Relaxed structures: NiAl4

One point defect at a time was put into NiAl4: Al vacancy; Ni vacancy; Al-on-Ni antisite. The perfect cell has 30 atoms. Its lattice was held, and the atoms relaxed.

NiAl4 (C2/m), relaxed in PBEsol (VASP):
{"group": "C2/m", "cell": {"a": 8.639, "b": 3.841, "c": 6.109, "beta": 135.0}, "sites": [["Al", "4i", 0.1061, 0, 0.4012], ["Al", "4i", 0.2046, 0.5, 0.811], ["Ni", "2b", 0, 0.5, 0]]}

A neutral Al vacancy in NiAl4 (C2/m), 30-atom cell, relaxed in PBEsol (VASP):
29
Lattice="3.0543 -3.0543 5.7612 3.0543 -3.0543 -5.7612 6.1087 6.1087 0" pbc="T T T"
Al 6.437 -1.384 -3.841
Al 8.072 0.72 -3.841
Ni 9.12 2.982 -3.841
Al 4.811 -2.271 -1.956
Al 8.493 -1.239 -2.029
Al 2.404 -1.208 -1.933
Al 3.731 1.136 -1.905
Al 9.827 1.307 -1.873
Al 7.339 2.377 -1.856
Ni 6.121 0.027 -1.717
Al 10.393 -0.677 -0.064
Al 5.458 -4.263 0.012
Ni 3.028 -3.023 0.006
Al 6.785 -1.918 -0.015
Al 1.757 0.784 0.036
Al 6.773 4.361 -0.047
Al 4.303 -0.608 0.109
Al 7.917 0.571 0.057
Al 5.439 1.815 0.109
Al 4.826 -2.463 1.92
Al 8.553 -1.588 1.92
Al 2.378 -1.131 1.92
Ni 6.303 -0.321 1.92
Al 9.845 1.137 1.92
Al 7.475 2.45 1.92
Al 4.303 -0.608 3.731
Ni 3.028 -3.023 3.834
Al 7.917 0.571 3.784
Ni 6.121 0.027 5.557

A neutral Ni vacancy in NiAl4 (C2/m), 30-atom cell, relaxed in PBEsol (VASP):
{"group": "C2/m", "cell": {"a": 8.639, "b": 11.522, "c": 8.639, "beta": 90.0}, "sites": [["Al", "4i", 0.0928, 0, 0.6981], ["Al", "4i", 0.0975, 0.5, 0.2011], ["Al", "4i", 0.1945, 0.5, 0.9063], ["Al", "4i", 0.2023, 0, 0.4039], ["Al", "8j", 0.0926, 0.3332, 0.6995], ["Al", "8j", 0.0976, 0.1668, 0.2024], ["Al", "8j", 0.1992, 0.1657, 0.9051], ["Al", "8j", 0.2019, 0.3328, 0.4051], ["Ni", "2d", 0, 0.5, 0.5], ["Ni", "4g", 0, 0.3256, 0], ["Ni", "4h", 0, 0.1704, 0.5]]}

A neutral Al-on-Ni antisite in NiAl4 (C2/m), 30-atom cell, relaxed in PBEsol (VASP):
{"group": "C2/m", "cell": {"a": 8.639, "b": 11.522, "c": 8.639, "beta": 90.0}, "sites": [["Al", "2a", 0, 0, 0], ["Al", "4i", 0.0916, 0, 0.6874], ["Al", "4i", 0.1001, 0.5, 0.2071], ["Al", "4i", 0.1883, 0.5, 0.9096], ["Al", "4i", 0.2065, 0, 0.3992], ["Al", "8j", 0.0917, 0.3337, 0.7004], ["Al", "8j", 0.0976, 0.1688, 0.2064], ["Al", "8j", 0.2029, 0.3336, 0.4079], ["Al", "8j", 0.2038, 0.1688, 0.9022], ["Ni", "2d", 0, 0.5, 0.5], ["Ni", "4g", 0, 0.3292, 0], ["Ni", "4h", 0, 0.1722, 0.5]]}
